Crystal record: HoNi9Ge4 (I4/mcm)

The starting structure is that of CeFe9Si4 (I4/mcm), with Ce replaced by Ho, Fe replaced by Ni, and Si replaced by Ge.

VASP relaxed the atoms and the lattice in PBE, with PBE PAW potentials (Ni_pv, Ge_d, Ho_3), a 520 eV cutoff, Gaussian smearing of 0.1 eV and 5×5×5 k-points along the computed cell's own vectors. The spins are collinear and spin–orbit coupling is left out, so no moment has an orbital part. An atom's moment is the part within a sphere round it, so the atoms' moments needn't add up to the cell's.

Computing times, on virtual CPUs of a shared Intel Xeon server
Method | k-points | Work | Runs | Total CPU time
PBE (VASP) | 5×5×5 | 1 cell of 28 atoms, relaxed | 2 | 3.2 h
A total includes any relaxation, mostly from another method's geometry, and further runs for band edges, spin states, other properties or references, whose cells and meshes can differ.

The 4f electrons of Ho are frozen in the core, as in Ho³⁺, so no computed moment includes theirs. By Hund's rules the free ion has 10 μB, from spin and orbit together, and a crystal's field can lower that. The PBE formation energy is against the pure elements, each relaxed by the same method, and has no fitted corrections. In a test on known compounds, such values lay typically 0.05 eV per atom from measured enthalpies, and over 0.18 in one case of ten. It doesn't show whether the crystal is stable against other compounds.

The crystal is tetragonal (I4/mcm). Its 28-atom cell in POSCAR format:
HoNi9Ge4
1.0
-3.9527 3.9527 5.8661
3.9527 -3.9527 5.8661
3.9527 3.9527 -5.8661
Ni Ge Ho
18 8 2
Direct
0.0687 0.202 0.2707
0.9313 0.798 0.7293
0.5687 0.298 0.8668
0.4313 0.702 0.1332
0.798 0.0687 0.8668
0.202 0.9313 0.1332
0.702 0.5687 0.2707
0.298 0.4313 0.7293
0.4452 0.9452 0.754
0.1912 0.6912 0.246
0.9452 0.1912 0.5
0.6912 0.4452 0.5
0.5548 0.0548 0.246
0.8088 0.3088 0.754
0.0548 0.8088 0.5
0.3088 0.5548 0.5
0 0.5 0.5
0.5 0 0.5
0.0496 0.5496 0.8447
0.7049 0.2049 0.1553
0.5496 0.7049 0.5
0.2049 0.0496 0.5
0.9504 0.4504 0.1553
0.2951 0.7951 0.8447
0.4504 0.2951 0.5
0.7951 0.9504 0.5
0.75 0.75 0
0.25 0.25 0

Spin moments in μB, without the 4f electrons of Ho, in the same order of atoms:
PBE: 0.00 0.00 0.00 0.00 0.00 0.00 0.00 0.00 0.00 0.00 0.00 0.00 0.00 0.00 0.00 0.00 0.00 0.00 0.00 0.00 0.00 0.00 0.00 0.00 0.00 0.00 0.00 0.00

Property | Method and value
Net spin moment of the 28-atom cell, without the 4f electrons of Ho | PBE gives 0.00 μB
Formation energy | PBE gives −0.382 eV/atom
Volume | PBE gives 13.09 Å³ per atom

In PBE the state given has no atom with a moment of 0.1 μB or more, and no gap or one of under 0.1 eV. Its spins started with sizes of 1.5 μB on Ni. The crystal was relaxed from a start with parallel spins. No antiparallel start was tried, and one might keep its moments. The relaxation kept the symmetry of the atoms and their starting spins. Any distortions of under 0.02 Å were then averaged out.